WMn2Zn (P4/mmm)

This crystal was derived from WCo2Zn (P4/mmm) by replacing Co by Mn.

Method
We optimised the atoms and lattice with plane-wave PBEsol in our DFT code, keeping the symmetry. For comparison we relaxed it with the hybrid HSE06 (our DFT code), the machine-learned potential PET-OMat-S and r2SCAN-L (VASP).

Computing times, on virtual CPUs of a shared AMD EPYC server
Method | k-points | One run
PBEsol (our DFT code) | 13×13×5 | 25 s on 1 CPU
r2SCAN-L (VASP) | 13×13×5 | not given
r2SCAN (our DFT code) | 13×13×5 | 42 s on 1 CPU
HSE12 (our DFT code) | 11×11×4 | 1.7 min on 6 CPUs
HSE06 (our DFT code) | 11×11×4 | 48 s on 6 CPUs
PET-OMat-S | n/a | under 1 s on 1 CPU
One run is the wall time to compute the 4-atom cell from scratch, at fixed geometry with those k-points, plus any analysis of its bands, orbitals and charges, which differs between methods.

The cell's proportions changed by 33% as it relaxed. The formation energy's elemental references include antiferromagnetic fcc Mn. HSE06 tends to make a metal's bands too wide and its moments too large, so a GGA is often nearer to measurement. r2SCAN-L is an orbital-free form of r2SCAN, which takes the density's Laplacian in place of the kinetic energy density. The density of states is a broadened average over interpolated bands, and can be 20% or more from the value at the Fermi level itself. The spins were started parallel, and another order may lie lower.

Structure
The crystal is tetragonal (P4/mmm). Its primitive cell in JSON:
{"lattice_angstrom": [[-3.0011, 0.0, 0.0], [0.0, -3.0011, 0.0], [0.0, 0.0, 5.5743]], "species": ["Mn", "Mn", "Zn", "W"], "fractional": [[0.5, 0.5, 0.248], [0.5, 0.5, 0.752], [0.0, 0.0, 0.5], [0.0, 0.0, 0.0]]}

Properties
Property | Method and value
Formation energy (eV/atom) | PBEsol gives 0.071, PET-OMat-S gives 0.039
Spin moment per atom (μB) | PBEsol gives 0.44, HSE06 gives 1.44, r2SCAN-L gives 0.80
Volume per atom (Å³) | PBEsol gives 12.55, PET-OMat-S gives 13.22
Bulk modulus (GPa) | PBEsol gives 214, PET-OMat-S gives 114
Density of states at E_F (states/eV per atom) | PBEsol gives 0.91, HSE06 gives 0.41, r2SCAN-L gives 0.77
Shear modulus (GPa) | PBEsol gives 104, PET-OMat-S gives 78
Debye temperature from elasticity (K) | PBEsol gives 423, PET-OMat-S gives 367

It has no band gap in PBEsol, and the states at the Fermi level are mainly Mn d. It has none in HSE12 or HSE06 either.

Stability
At 0 K, PBEsol finds no imaginary vibration at the zone centre. In PBEsol it is unstable against its elements.